Monoclinic Sr6FeIr2O12 from first principles

The starting structure is that of Sr6RuIr2O12 (C2/m), with Ru replaced by Fe.

Method
VASP relaxed the atoms and the lattice in PBE+U, with PBE PAW potentials (O, Fe_pv, Sr_sv, Ir), a 520 eV cutoff, Gaussian smearing of 0.05 eV, U = 5.3 eV on Fe d and 4×4×4 k-points along the computed cell's own vectors. r2SCAN was run once at that geometry, with no U, from the same starting spins. The spins are collinear and spin–orbit coupling is left out, so no moment has an orbital part. An atom's moment is the part within a sphere round it, so the atoms' moments needn't add up to the cell's. In a test, such moments on V to Ni lay typically 0.2 to 0.4 μB from measured ordered moments. In a test, a search of spin orders like the one below ended with antiparallel spins for three in four known antiferromagnets, and with parallel ones for seven in eight ferromagnets.

Computing times, on virtual CPUs of a shared Intel Xeon server
Method | k-points | Work | Runs | Total CPU time
PBE+U (VASP) | 4×4×4 | 1 cell of 21 atoms, relaxed | 5 | 5.2 h
r2SCAN (VASP) | 4×4×4 | 1 cell of 21 atoms, fixed geometry | 1 | 2.1 h
A total includes any relaxation, mostly from another method's geometry, and further runs for band edges, spin states, other properties or references, whose cells and meshes can differ.

In a metal, r2SCAN tends to overstate moments. The PBE+U formation energy is against the pure elements, each relaxed by the same method but with no U on Fe. It includes the fitted corrections of Wang et al. (2021) that the Materials Project uses: −0.687 eV for each O and −2.256 eV for each Fe. In a test on known compounds, such values lay typically 0.05 eV per atom from measured enthalpies, and over 0.18 in one case of ten. It doesn't show whether the crystal is stable against other compounds.

Structure
The crystal is monoclinic (C2/m). Its 21-atom cell in JSON:
{"lattice_angstrom": [[8.3993, -2.7953, 0.0008], [8.3993, 2.7953, 0.0008], [-2.7991, 0.0, 6.359]], "species": ["O", "O", "O", "O", "O", "O", "O", "O", "O", "O", "O", "O", "Fe", "Sr", "Sr", "Sr", "Sr", "Sr", "Sr", "Ir", "Ir"], "fractional": [[0.0536, 0.0536, 0.3222], [0.7192, 0.7192, 0.3244], [0.3889, 0.3889, 0.3231], [0.6111, 0.6111, 0.6769], [0.2808, 0.2808, 0.6756], [0.9464, 0.9464, 0.6778], [0.5, 0.0, 0.0], [0.1684, 0.6626, 0.9992], [0.8316, 0.3374, 0.0008], [0.0, 0.5, 0.0], [0.6626, 0.1684, 0.9992], [0.3374, 0.8316, 0.0008], [0.0, 0.0, 0.0], [0.1141, 0.1141, 0.707], [0.7888, 0.7888, 0.7079], [0.452, 0.452, 0.7109], [0.548, 0.548, 0.2891], [0.2112, 0.2112, 0.2921], [0.8859, 0.8859, 0.293], [0.3328, 0.3328, 0.9999], [0.6672, 0.6672, 0.0001]]}

Spin moments in μB, in the same order of atoms:
PBE+U: 0.12 0.03 0.03 0.03 0.03 0.12 0.22 0.15 0.15 0.22 0.15 0.15 4.24 0.01 0.00 0.00 0.00 0.00 0.01 0.96 0.96
r2SCAN: 0.15 0.03 0.03 0.03 0.03 0.15 0.24 0.17 0.17 0.24 0.17 0.17 4.02 0.01 0.00 0.00 0.00 0.00 0.01 1.03 1.03

Results
Property | Method and value
Net spin moment of the 21-atom cell | PBE+U gives 8.00 μB, r2SCAN gives 7.99 μB
Formation energy | PBE+U gives −2.458 eV/atom
Volume | PBE+U gives 14.22 Å³ per atom

In PBE+U the state given has parallel spins, and no gap or one of under 0.1 eV. Its spins started with sizes of 5 μB on Fe and 1 μB on Ir. The crystal was first relaxed from a start with parallel spins, and two other patterns of signs were then tried at that geometry. The first state is the one given. The nearest other had antiparallel spins that don't cancel, with a net moment of 2.00 μB for this cell, and lay 6 meV per atom of Fe or Ir above it. So small a difference leaves the true order open. The relaxation kept the symmetry of the atoms and their starting spins. Any distortions of under 0.02 Å were then averaged out.